Relaxed structures: Zn3S2Se

Films of Zn3S2Se with (110) faces were cut to different thicknesses. Each has the bulk's composition, and bare surfaces. Indices refer to the conventional cell of the ordered crystal (Cmc21). On the hexagonal axes of the simpler crystal in which S and Se aren't told apart, (110) is of the type {21-30}. The in-plane lattice was held at the bulk's, and all atoms relaxed.

Zn3S2Se (Cmc21), relaxed in HSE06:
{"group": "Cmc2_1", "cell": {"a": 3.897, "b": 20.249, "c": 6.387}, "sites": [["S", "4a", 0, 0.0562, 0.8743], ["S", "4a", 0, 0.2779, 0.3765], ["Se", "4a", 0, 0.3885, 0.8736], ["Zn", "4a", 0, 0.052, 0.5066], ["Zn", "4a", 0, 0.2742, 0.0066], ["Zn", "4a", 0, 0.3887, 0.4874]]}

Zn3S2Se (Cmc21), relaxed in r2SCAN:
{"group": "Cmc2_1", "cell": {"a": 3.87, "b": 20.105, "c": 6.353}, "sites": [["S", "4a", 0, 0.0562, 0.6259], ["S", "4a", 0, 0.2779, 0.1238], ["Se", "4a", 0, 0.3885, 0.6267], ["Zn", "4a", 0, 0.0519, 0.993], ["Zn", "4a", 0, 0.2741, 0.4931], ["Zn", "4a", 0, 0.3887, 0.0125]]}

Zn3S2Se (Cmc21), relaxed in r2SCAN+SOC:
{"group": "Cmc2_1", "cell": {"a": 3.87, "b": 20.104, "c": 6.353}, "sites": [["S", "4a", 0, 0.0562, 0.6259], ["S", "4a", 0, 0.2779, 0.1238], ["Se", "4a", 0, 0.3885, 0.6267], ["Zn", "4a", 0, 0.0519, 0.993], ["Zn", "4a", 0, 0.2741, 0.4931], ["Zn", "4a", 0, 0.3887, 0.0125]]}

The (110) surface of Zn3S2Se (Cmc21), 3.8 Å film, relaxed in HSE06:
12
Lattice="6.3868 0 0 0 10.3103 0 0 0 15.9364" pbc="T T F"
Se 4.085 8.46 6.268
S 0.902 6.304 6.854
Zn 6.283 8.322 7.164
Zn 3.053 6.675 7.48
Zn 3.056 10.226 7.49
S 4.176 1.871 7.589
S 0.983 9.913 8.347
Zn 6.249 1.558 8.447
Zn 6.246 5.109 8.457
Zn 3.09 3.462 8.773
S 4.096 5.48 9.082
Se 0.892 3.324 9.668

The (110) surface of Zn3S2Se (Cmc21), 3.8 Å film, relaxed in PBEsol:
12
Lattice="6.3147 0 0 0 10.174 0 0 0 15.9364" pbc="T T F"
Se 4.043 8.339 6.292
S 0.898 6.221 6.837
Zn 6.217 8.214 7.203
S 4.126 1.848 7.543
Zn 3.017 6.577 7.506
Zn 3.012 10.08 7.513
Zn 6.169 1.548 8.423
Zn 6.174 5.051 8.43
S 0.969 9.78 8.393
Zn 3.059 3.414 8.734
S 4.055 5.407 9.099
Se 0.886 3.289 9.645

The (110) surface of Zn3S2Se (Cmc21), 3.8 Å film, relaxed in r2SCAN:
12
Lattice="6.3531 0 0 0 10.2372 0 0 0 15.9364" pbc="T T F"
Se 4.066 8.397 6.284
S 0.902 6.256 6.851
Zn 6.252 8.259 7.178
Zn 3.035 6.625 7.491
Zn 3.037 10.147 7.502
S 4.151 1.857 7.584
Zn 6.213 1.553 8.434
Zn 6.211 5.075 8.446
S 0.974 9.843 8.353
Zn 3.075 3.441 8.758
S 4.078 5.444 9.085
Se 0.89 3.304 9.653

The (110) surface of Zn3S2Se (Cmc21), 3.8 Å film, relaxed in r2SCAN+SOC:
12
Lattice="6.353 0 0 0 10.2368 0 0 0 15.9364" pbc="T T F"
Se 4.066 8.396 6.284
S 0.901 6.256 6.851
Zn 6.252 8.259 7.179
Zn 3.034 6.624 7.491
Zn 3.037 10.147 7.503
S 4.151 1.857 7.584
Zn 6.213 1.553 8.434
Zn 6.211 5.075 8.446
S 0.974 9.843 8.353
Zn 3.075 3.441 8.758
S 4.078 5.444 9.085
Se 0.89 3.304 9.653

The (110) surface of Zn3S2Se (Cmc21), 7.6 Å film, relaxed in HSE06:
24
Lattice="6.3868 0 0 0 10.3103 0 0 0 19.7135" pbc="T T F"
Se 4.006 8.537 6.193
S 0.836 6.231 6.855
Zn 6.218 8.249 6.987
Zn 3.006 6.686 7.302
S 4.03 1.905 7.577
Zn 3.28 10.06 7.962
Zn 6.147 1.61 8.214
S 0.881 9.921 8.209
Zn 0.045 5.583 8.92
S 4.05 5.54 9.018
Zn 3.354 3.286 9.287
Se 0.87 3.313 9.49
Se 4.064 9.208 10.224
Zn 0.161 9.235 10.427
S 0.857 6.98 10.696
Zn 3.238 6.938 10.794
Zn 2.953 0.601 11.5
S 4.074 2.6 11.504
Zn 0.087 2.461 11.752
S 0.837 0.305 12.136
Zn 6.2 5.835 12.411
Zn 3.024 4.271 12.726
S 4.03 6.29 12.858
Se 0.812 3.984 13.521

The (110) surface of Zn3S2Se (Cmc21), 7.6 Å film, relaxed in PBEsol:
24
Lattice="6.3147 0 0 0 10.174 0 0 0 19.7135" pbc="T T F"
Se 3.96 8.43 6.231
S 0.827 6.135 6.879
Zn 6.141 8.131 7.056
Zn 2.965 6.614 7.359
S 3.976 1.881 7.585
Zn 3.251 9.921 8.005
S 0.883 9.791 8.235
Zn 6.062 1.58 8.253
Zn 0.043 5.526 8.936
S 4.01 5.459 9.031
Zn 3.325 3.23 9.301
Se 0.868 3.278 9.488
Se 4.025 9.077 10.226
Zn 0.167 9.125 10.413
S 0.853 6.896 10.683
Zn 3.2 6.829 10.777
Zn 2.904 0.601 11.46
S 4.04 2.564 11.479
Zn 0.094 2.435 11.708
S 0.819 0.3 12.128
Zn 6.122 5.741 12.355
Zn 2.983 4.224 12.658
S 3.984 6.22 12.834
Se 0.803 3.925 13.483

The (110) surface of Zn3S2Se (Cmc21), 7.6 Å film, relaxed in r2SCAN:
24
Lattice="6.3531 0 0 0 10.2372 0 0 0 19.7135" pbc="T T F"
Se 3.987 8.473 6.218
S 0.834 6.178 6.871
Zn 6.182 8.182 7.021
Zn 2.986 6.642 7.333
S 4.006 1.892 7.59
Zn 3.265 9.984 7.984
Zn 6.106 1.593 8.234
S 0.881 9.852 8.214
Zn 0.043 5.549 8.928
S 4.033 5.496 9.025
Zn 3.339 3.257 9.299
Se 0.869 3.291 9.485
Se 4.046 9.141 10.228
Zn 0.162 9.175 10.415
S 0.856 6.936 10.688
Zn 3.219 6.883 10.785
Zn 2.93 0.602 11.48
S 4.057 2.58 11.499
Zn 0.088 2.448 11.73
S 0.829 0.303 12.124
Zn 6.163 5.79 12.381
Zn 3.006 4.25 12.692
S 4.011 6.253 12.843
Se 0.81 3.958 13.495

The (110) surface of Zn3S2Se (Cmc21), 7.6 Å film, relaxed in r2SCAN+SOC:
24
Lattice="6.353 0 0 0 10.2368 0 0 0 19.7135" pbc="T T F"
Se 3.987 8.473 6.219
S 0.834 6.178 6.871
Zn 6.182 8.182 7.022
Zn 2.986 6.642 7.333
S 4.005 1.892 7.59
Zn 3.265 9.983 7.984
Zn 6.106 1.593 8.234
S 0.881 9.851 8.214
Zn 0.043 5.549 8.928
S 4.033 5.495 9.025
Zn 3.339 3.256 9.299
Se 0.869 3.291 9.485
Se 4.046 9.14 10.228
Zn 0.162 9.175 10.415
S 0.856 6.936 10.688
Zn 3.219 6.883 10.785
Zn 2.93 0.602 11.48
S 4.057 2.58 11.499
Zn 0.088 2.448 11.73
S 0.829 0.303 12.123
Zn 6.163 5.789 12.381
Zn 3.006 4.249 12.692
S 4.011 6.253 12.843
Se 0.81 3.958 13.495

The (110) surface of Zn3S2Se (Cmc21), 11.3 Å film, relaxed in HSE06:
36
Lattice="6.3868 0 0 0 10.3103 0 0 0 23.4906" pbc="T T F"
Se 3.973 8.528 6.172
S 0.81 6.225 6.862
Zn 6.187 8.239 6.951
Zn 2.983 6.678 7.294
S 3.989 1.914 7.556
Zn 3.258 10.066 7.942
Zn 6.111 1.608 8.147
S 0.856 9.927 8.153
Zn 0.009 5.587 8.934
S 4.025 5.518 9.009
Zn 3.335 3.252 9.316
Se 0.854 3.309 9.406
Se 4.043 9.206 10.18
Zn 0.131 9.192 10.322
Zn 3.218 6.937 10.724
S 0.848 6.987 10.681
S 4.049 2.59 11.495
Zn 0.021 2.523 11.594
Zn 3.214 0.425 11.897
S 0.856 0.357 11.995
Zn 0.025 6.32 12.767
S 4.042 6.27 12.81
Zn 3.324 4.065 13.169
Se 0.849 4.052 13.311
Se 4.047 9.948 14.084
Zn 0.142 10.006 14.174
S 0.831 7.739 14.481
Zn 3.202 7.671 14.556
Zn 2.918 1.339 15.344
S 4.049 3.33 15.337
Zn 0.065 3.191 15.549
S 0.796 1.033 15.935
Zn 6.177 6.579 16.197
Zn 2.993 5.018 16.539
S 4.003 7.032 16.628
Se 0.779 4.73 17.319

The (110) surface of Zn3S2Se (Cmc21), 11.3 Å film, relaxed in PBEsol:
36
Lattice="6.3147 0 0 0 10.174 0 0 0 23.4906" pbc="T T F"
Se 3.928 8.418 6.232
S 0.801 6.13 6.911
Zn 6.11 8.122 7.046
Zn 2.943 6.606 7.377
S 3.935 1.891 7.589
Zn 3.226 9.928 8.001
Zn 6.026 1.577 8.217
S 0.858 9.797 8.206
S 3.984 5.437 9.049
Zn 0.006 5.526 8.972
Zn 3.302 3.2 9.35
Se 0.85 3.274 9.433
Se 4.001 9.083 10.204
Zn 0.133 9.073 10.339
Zn 3.178 6.84 10.734
S 0.841 6.894 10.696
S 4.007 2.555 11.497
Zn 0.019 2.486 11.588
Zn 3.177 0.422 11.902
S 0.85 0.353 11.994
Zn 0.02 6.242 12.757
S 3.998 6.188 12.795
Zn 3.29 4.009 13.152
Se 0.843 3.999 13.286
Se 4.008 9.808 14.057
Zn 0.145 9.882 14.141
S 0.827 7.645 14.442
Zn 3.164 7.556 14.518
Zn 2.869 1.331 15.274
S 4.015 3.286 15.285
Zn 0.069 3.154 15.49
S 0.778 1.017 15.901
Zn 6.1 6.477 16.114
Zn 2.953 4.96 16.444
S 3.959 6.953 16.579
Se 0.771 4.664 17.258

The (110) surface of Zn3S2Se (Cmc21), 11.3 Å film, relaxed in r2SCAN:
36
Lattice="6.3531 0 0 0 10.2372 0 0 0 23.4906" pbc="T T F"
Se 3.955 8.464 6.209
S 0.808 6.175 6.891
Zn 6.152 8.174 7
Zn 2.965 6.636 7.338
S 3.966 1.9 7.58
Zn 3.241 9.991 7.973
Zn 6.071 1.591 8.184
S 0.856 9.858 8.176
S 4.007 5.475 9.03
Zn 0.007 5.551 8.955
Zn 3.318 3.225 9.337
Se 0.852 3.288 9.419
Se 4.023 9.14 10.195
Zn 0.13 9.129 10.328
S 0.846 6.938 10.689
Zn 3.198 6.885 10.73
S 4.03 2.572 11.499
Zn 0.018 2.503 11.59
Zn 3.195 0.423 11.9
S 0.853 0.355 11.991
S 4.022 6.225 12.802
Zn 0.022 6.279 12.761
Zn 3.307 4.035 13.163
Se 0.847 4.023 13.296
Se 4.029 9.876 14.072
Zn 0.141 9.939 14.154
Zn 3.184 7.612 14.536
S 0.83 7.689 14.46
Zn 2.894 1.335 15.307
S 4.033 3.305 15.315
Zn 0.065 3.172 15.518
S 0.789 1.026 15.911
Zn 6.141 6.528 16.153
Zn 2.975 4.989 16.491
S 3.985 6.989 16.599
Se 0.778 4.699 17.282

The (110) surface of Zn3S2Se (Cmc21), 11.3 Å film, relaxed in r2SCAN+SOC:
36
Lattice="6.353 0 0 0 10.2368 0 0 0 23.4906" pbc="T T F"
Se 3.955 8.464 6.209
S 0.808 6.174 6.892
Zn 6.152 8.174 7
Zn 2.964 6.635 7.338
S 3.966 1.9 7.58
Zn 3.241 9.991 7.973
Zn 6.071 1.591 8.184
S 0.856 9.858 8.176
S 4.007 5.474 9.03
Zn 0.007 5.551 8.955
Zn 3.318 3.225 9.337
Se 0.852 3.288 9.419
Se 4.023 9.14 10.195
Zn 0.13 9.128 10.328
S 0.845 6.938 10.689
Zn 3.198 6.884 10.73
S 4.029 2.572 11.499
Zn 0.018 2.503 11.59
Zn 3.195 0.423 11.9
S 0.853 0.354 11.991
S 4.022 6.225 12.802
Zn 0.022 6.278 12.761
Zn 3.307 4.035 13.163
Se 0.847 4.023 13.295
Se 4.029 9.875 14.072
Zn 0.142 9.938 14.154
Zn 3.184 7.612 14.536
S 0.83 7.688 14.46
Zn 2.894 1.335 15.307
S 4.032 3.305 15.315
Zn 0.065 3.172 15.517
S 0.789 1.026 15.91
Zn 6.141 6.528 16.153
Zn 2.975 4.989 16.49
S 3.985 6.988 16.599
Se 0.778 4.699 17.282
